Crystal record: Ba3Sr3PbSnO2 (P-4m2)

This crystal was derived from Sr6PbSnO2 (P4/mmm; itself made from Ca3PbO by substitution) by replacing 50% of the Sr by Ba in an ordered pattern.

The geometry is from LDA (GPAW, 800 eV cutoff) under symmetry constraints. Values from the machine-learned potential SevenNet-0+D3(BJ) and PBE+D3 (VASP) follow a separate relaxation.

Computing times, on virtual CPUs of a shared server
Method | k-points | One run
LDA (GPAW) | 5×5×3 | 6.1 min on 2 CPUs
PBE+D3 (VASP) | 5×5×3 | not given
PBE0 (VASP) | 3×3×1 | not given
SevenNet-0+D3(BJ) | n/a | under 1 s on 1 CPU
One run is the wall time to compute the 10-atom cell from scratch, at fixed geometry with those k-points, plus any analysis of its bands, orbitals and charges, which differs between methods.

{"space_group": "P-4m2 (No. 115)", "abc_angstrom": [5.225, 5.225, 10.389], "angles": [90, 90, 90], "sites": [["O", "2f", 0.5, 0.5, 0.2621], ["Ba", "2g", 0, 0.5, 0.2516], ["Ba", "1b", 0.5, 0.5, 0], ["Sr", "2g", 0.5, 0, 0.2592], ["Sr", "1c", 0.5, 0.5, 0.5], ["Sn", "1d", 0, 0, 0.5], ["Pb", "1a", 0, 0, 0]]}

At 0 K, SevenNet-0+D3(BJ) finds no imaginary vibration in a supercell of 40 atoms. Its LDA energy of mixing from Sr6PbSnO2 and Ba6PbSnO2 in the P4/mmm structure is +20 meV/atom.

Property | LDA | SevenNet-0+D3(BJ) | PBE+D3
Formation energy (eV/atom) | −1.606 | −1.554 | −1.463
Volume per atom (Å³) | 28.36 | 30.23 | 30.28
Bulk modulus (GPa) | n/a | 43 | n/a

It has no band gap in LDA. mBJ in the program VASP has no result, as it failed a test of convergence.